Relaxed structures: VPt3

In VPt3, one V atom in 8 was replaced by Sr, Y or Lu. All runs used one cell of 32 atoms, in which the atoms and the lattice relaxed.

Sr substituting for V in VPt3 (Pm-3m), 1 in 8, spin-polarized, relaxed in r2SCAN:
{"group": "Pm-3m", "cell": {"a": 7.863}, "sites": [["Pt", "12i", 0, 0.2604, 0.2604], ["Pt", "12j", 0.2523, 0.2523, 0.5], ["Sr", "1a", 0, 0, 0], ["V", "1b", 0.5, 0.5, 0.5], ["V", "3c", 0, 0.5, 0.5], ["V", "3d", 0, 0, 0.5]]}

Sr substituting for V in VPt3 (Pm-3m), 1 in 8, spin-polarized, relaxed in PBEsol:
{"group": "Pm-3m", "cell": {"a": 7.804}, "sites": [["Pt", "12i", 0, 0.2606, 0.2606], ["Pt", "12j", 0.2521, 0.2521, 0.5], ["Sr", "1a", 0, 0, 0], ["V", "1b", 0.5, 0.5, 0.5], ["V", "3c", 0, 0.5, 0.5], ["V", "3d", 0, 0, 0.5]]}

Sr substituting for V in VPt3 (Pm-3m), 1 in 8, spin-polarized, relaxed in HSE06:
{"group": "Pm-3m", "cell": {"a": 7.854}, "sites": [["Pt", "12i", 0, 0.2601, 0.2601], ["Pt", "12j", 0.2519, 0.2519, 0.5], ["Sr", "1a", 0, 0, 0], ["V", "1b", 0.5, 0.5, 0.5], ["V", "3c", 0, 0.5, 0.5], ["V", "3d", 0, 0, 0.5]]}

Y substituting for V in VPt3 (Pm-3m), 1 in 8, spin-polarized, relaxed in r2SCAN:
{"group": "Pm-3m", "cell": {"a": 7.847}, "sites": [["Pt", "12i", 0, 0.2568, 0.2568], ["Pt", "12j", 0.2515, 0.2515, 0.5], ["V", "1b", 0.5, 0.5, 0.5], ["V", "3c", 0, 0.5, 0.5], ["V", "3d", 0, 0, 0.5], ["Y", "1a", 0, 0, 0]]}

Y substituting for V in VPt3 (Pm-3m), 1 in 8, spin-polarized, relaxed in PBEsol:
{"group": "Pm-3m", "cell": {"a": 7.791}, "sites": [["Pt", "12i", 0, 0.2572, 0.2572], ["Pt", "12j", 0.2514, 0.2514, 0.5], ["V", "1b", 0.5, 0.5, 0.5], ["V", "3c", 0, 0.5, 0.5], ["V", "3d", 0, 0, 0.5], ["Y", "1a", 0, 0, 0]]}

Y substituting for V in VPt3 (Pm-3m), 1 in 8, spin-polarized, relaxed in HSE06:
{"group": "Pm-3m", "cell": {"a": 7.844}, "sites": [["Pt", "12i", 0, 0.2566, 0.2566], ["Pt", "12j", 0.2513, 0.2513, 0.5], ["V", "1b", 0.5, 0.5, 0.5], ["V", "3c", 0, 0.5, 0.5], ["V", "3d", 0, 0, 0.5], ["Y", "1a", 0, 0, 0]]}

Lu substituting for V in VPt3 (Pm-3m), 1 in 8, spin-polarized, relaxed in r2SCAN:
{"group": "Pm-3m", "cell": {"a": 7.835}, "sites": [["Lu", "1a", 0, 0, 0], ["Pt", "12i", 0, 0.2554, 0.2554], ["Pt", "12j", 0.2512, 0.2512, 0.5], ["V", "1b", 0.5, 0.5, 0.5], ["V", "3c", 0, 0.5, 0.5], ["V", "3d", 0, 0, 0.5]]}

Lu substituting for V in VPt3 (Pm-3m), 1 in 8, spin-polarized, relaxed in PBEsol:
{"group": "Pm-3m", "cell": {"a": 7.78}, "sites": [["Lu", "1a", 0, 0, 0], ["Pt", "12i", 0, 0.256, 0.256], ["Pt", "12j", 0.2511, 0.2511, 0.5], ["V", "1b", 0.5, 0.5, 0.5], ["V", "3c", 0, 0.5, 0.5], ["V", "3d", 0, 0, 0.5]]}

Lu substituting for V in VPt3 (Pm-3m), 1 in 8, spin-polarized, relaxed in HSE06:
{"group": "Pm-3m", "cell": {"a": 7.835}, "sites": [["Lu", "1a", 0, 0, 0], ["Pt", "12i", 0, 0.2557, 0.2557], ["Pt", "12j", 0.2511, 0.2511, 0.5], ["V", "1b", 0.5, 0.5, 0.5], ["V", "3c", 0, 0.5, 0.5], ["V", "3d", 0, 0, 0.5]]}
